Relaxed structures: NbP2

In NbP2, a fraction x of the Nb atoms was replaced by Ta. Every composition used one cell of 12 atoms with 4 of these sites, and the atoms and the lattice relaxed.

NbP2 (P-1), relaxed in r2SCAN (VASP):
{"group": "P-1", "cell": {"a": 3.292, "b": 4.727, "c": 6.843, "alpha": 91.22, "beta": 103.91, "gamma": 110.37}, "sites": [["Nb", "2i", 0.0406, 0.8808, 0.2008], ["P", "2i", 0.3045, 0.7078, 0.9011], ["P", "2i", 0.3928, 0.2605, 0.5264]]}

NbP2 (P-1), relaxed in PBEsol (VASP):
{"group": "P-1", "cell": {"a": 3.241, "b": 4.695, "c": 6.794, "alpha": 91.49, "beta": 103.79, "gamma": 110.17}, "sites": [["Nb", "2i", 0.0404, 0.8813, 0.2], ["P", "2i", 0.3015, 0.7045, 0.8984], ["P", "2i", 0.3912, 0.2575, 0.5259]]}

TaNb3P8 (P1), relaxed in PBEsol (VASP):
12
Lattice="-4.4096 1.6208 -0.007 0.001 6.4858 -0.0005 -0.7667 -1.6211 -6.5463" pbc="T T T"
P -1.992 0.001 -5.882
P -1.989 3.242 -5.883
Nb -4.498 3.243 -5.244
Ta -4.495 6.487 -5.243
P -3.676 1.616 -3.447
P -3.677 4.866 -3.447
P -1.498 1.623 -3.107
P -1.501 4.866 -3.109
Nb -0.678 -0.001 -1.309
Nb -0.678 3.242 -1.31
P -3.185 3.245 -0.671
P -3.185 6.483 -0.672

TaNbP4 (P-1), relaxed in PBEsol (VASP):
{"group": "P-1", "cell": {"a": 4.7, "b": 6.49, "c": 6.779, "alpha": 103.84, "beta": 91.4, "gamma": 110.17}, "sites": [["Nb", "2i", 0.1192, 0.7298, 0.8002], ["P", "2i", 0.2576, 0.445, 0.5255], ["P", "2i", 0.2579, 0.9461, 0.5253], ["P", "2i", 0.2949, 0.0991, 0.1021], ["P", "2i", 0.2954, 0.5995, 0.102], ["Ta", "2i", 0.1197, 0.2302, 0.8]]}

Ta3NbP8 (P1), relaxed in PBEsol (VASP):
12
Lattice="-4.4107 1.6226 -0.0045 0.0012 6.4936 -0.0006 -0.7631 -1.6229 -6.5289" pbc="T T T"
P -1.987 0.003 -5.862
P -1.986 3.245 -5.863
Ta -4.492 3.247 -5.228
Ta -4.492 6.494 -5.228
P -3.673 1.622 -3.432
P -3.675 4.868 -3.433
P -1.498 1.621 -3.102
P -1.5 4.875 -3.102
Ta -0.681 -0.001 -1.305
Nb -0.678 3.247 -1.305
P -3.188 3.247 -0.671
P -3.185 6.491 -0.672

TaP2 (P-1), relaxed in r2SCAN (VASP):
{"group": "P-1", "cell": {"a": 3.294, "b": 4.726, "c": 6.8, "alpha": 91.07, "beta": 104.0, "gamma": 110.38}, "sites": [["P", "2i", 0.304, 0.7078, 0.8999], ["P", "2i", 0.3924, 0.2604, 0.5254], ["Ta", "2i", 0.04, 0.8798, 0.2006]]}

TaP2 (P-1), relaxed in PBEsol (VASP):
{"group": "P-1", "cell": {"a": 3.249, "b": 4.701, "c": 6.763, "alpha": 91.33, "beta": 103.89, "gamma": 110.2}, "sites": [["P", "2i", 0.3013, 0.7049, 0.8975], ["P", "2i", 0.3911, 0.2579, 0.5249], ["Ta", "2i", 0.0397, 0.8801, 0.1998]]}
